Relaxed structures: In3PSb2

One point defect at a time was put into In3PSb2: Sb-on-P antisite; P-on-Sb antisite; In interstitial. The perfect cell has 24 atoms. Its lattice was held, and the atoms relaxed.

A neutral Sb-on-P antisite in In3PSb2 (P-3m1), 24-atom cell, relaxed in r2SCAN:
{"group": "P-3m1", "cell": {"a": 8.141, "c": 10.726}, "sites": [["In", "1a", 0, 0, 0], ["In", "2d", "1/3", "2/3", 0.639], ["In", "3e", 0, 0.5, 0], ["In", "6i", 0.1758, 0.3516, 0.3545], ["P", "3f", 0, 0.5, 0.5], ["Sb", "1b", 0, 0, 0.5], ["Sb", "2d", "1/3", "2/3", 0.1737], ["Sb", "6i", 0.1679, 0.3359, 0.8289]]}

A neutral Sb-on-P antisite in In3PSb2 (P-3m1), 24-atom cell, relaxed in PBEsol:
{"group": "P-3m1", "cell": {"a": 8.011, "c": 10.807}, "sites": [["In", "1a", 0, 0, 0], ["In", "2d", "1/3", "2/3", 0.6373], ["In", "3e", 0, 0.5, 0], ["In", "6i", 0.176, 0.3521, 0.3551], ["P", "3f", 0, 0.5, 0.5], ["Sb", "1b", 0, 0, 0.5], ["Sb", "2d", "1/3", "2/3", 0.1723], ["Sb", "6i", 0.1677, 0.3355, 0.8276]]}

A neutral P-on-Sb antisite in In3PSb2 (P-3m1), 24-atom cell, relaxed in r2SCAN:
{"group": "P3m1", "cell": {"a": 8.141, "c": 10.726}, "sites": [["In", "1a", 0, 0, 0.9987], ["In", "1b", "1/3", "2/3", 0.6398], ["In", "1c", "2/3", "1/3", 0.3631], ["In", "3d", 0.0274, 0.5137, 0.0193], ["In", "3d", 0.178, 0.3559, 0.3467], ["In", "3d", 0.3308, 0.1654, 0.6326], ["P", "1a", 0, 0, 0.5071], ["P", "1b", "1/3", "2/3", 0.1756], ["P", "3d", 0.0061, 0.5031, 0.4961], ["Sb", "1c", "2/3", "1/3", 0.8088], ["Sb", "3d", 0.169, 0.338, 0.8332], ["Sb", "3d", 0.3338, 0.1669, 0.1745]]}

A neutral P-on-Sb antisite in In3PSb2 (P-3m1), 24-atom cell, relaxed in PBEsol:
{"group": "P3m1", "cell": {"a": 8.011, "c": 10.807}, "sites": [["In", "1a", 0, 0, 0.6342], ["In", "1b", "1/3", "2/3", 0.3599], ["In", "1c", "2/3", "1/3", 0.9938], ["In", "3d", 0.1528, 0.3056, 0.0198], ["In", "3d", 0.3179, 0.159, 0.3511], ["In", "3d", 0.5002, 0.0005, 0.6333], ["P", "1a", 0, 0, 0.1788], ["P", "1c", "2/3", "1/3", 0.5023], ["P", "3d", 0.1655, 0.3309, 0.4965], ["Sb", "1b", "1/3", "2/3", 0.8227], ["Sb", "3d", 0.3251, 0.1626, 0.8288], ["Sb", "3d", 0.502, 0.0041, 0.1731]]}

A neutral In interstitial in In3PSb2 (P-3m1), 24-atom cell, relaxed in r2SCAN:
25
Lattice="4.0705 -7.0503 0 4.0705 7.0503 0 0 0 10.726" pbc="T T T"
In 8.018 -0.02 0.041
In 5.945 3.57 0.041
In 4.064 0.09 0.24
In 6.046 -3.466 0.434
Sb 1.956 -1.127 1.825
Sb 3.887 -4.712 1.957
Sb 6.097 -1.051 1.999
Sb 4.092 2.422 1.999
In 3.975 -2.272 3.787
In 1.974 1.194 3.787
In 4.081 4.8 3.799
In 6.065 1.245 3.96
P 4.039 0.076 5.187
P 6.031 -3.474 5.261
P 4.07 -6.957 5.359
P 2.034 -3.431 5.359
In 6.251 -1.243 6.716
In 4.003 2.651 6.716
In 4.075 -4.604 6.82
In 1.534 -1.37 6.931
In 3.819 -0.051 7.872
Sb 6.161 1.301 8.847
Sb 3.816 4.647 8.943
Sb 4.097 -2.616 9.12
Sb 1.737 1.472 9.12

A neutral In interstitial in In3PSb2 (P-3m1), 24-atom cell, relaxed in PBEsol:
25
Lattice="4.0054 -6.9376 0 4.0054 6.9376 0 0 0 10.8067" pbc="T T T"
In 4.097 0.145 0.144
In 5.906 -3.435 0.839
Sb 1.956 -1.091 1.681
Sb 3.642 -4.743 1.961
Sb 6.056 -0.877 2.094
Sb 4.191 2.353 2.094
In 3.888 -2.238 3.721
In 1.928 1.156 3.721
In 4.136 4.793 3.833
In 6.019 1.255 4.242
P 5.965 -3.401 5.154
P 3.925 0.046 5.221
P 2.067 -3.289 5.451
P 0.107 0.104 5.451
In 6.094 -1.207 6.638
In 3.924 2.551 6.638
In 4.135 -4.458 6.859
In 1.35 -1.44 7.212
In 3.664 -0.104 7.879
Sb 6.073 1.286 8.747
Sb 3.424 4.382 9.051
Sb 4.189 -2.573 9.296
Sb 1.789 1.584 9.296
In 7.841 -0.082 10.693
In 5.772 3.501 10.693
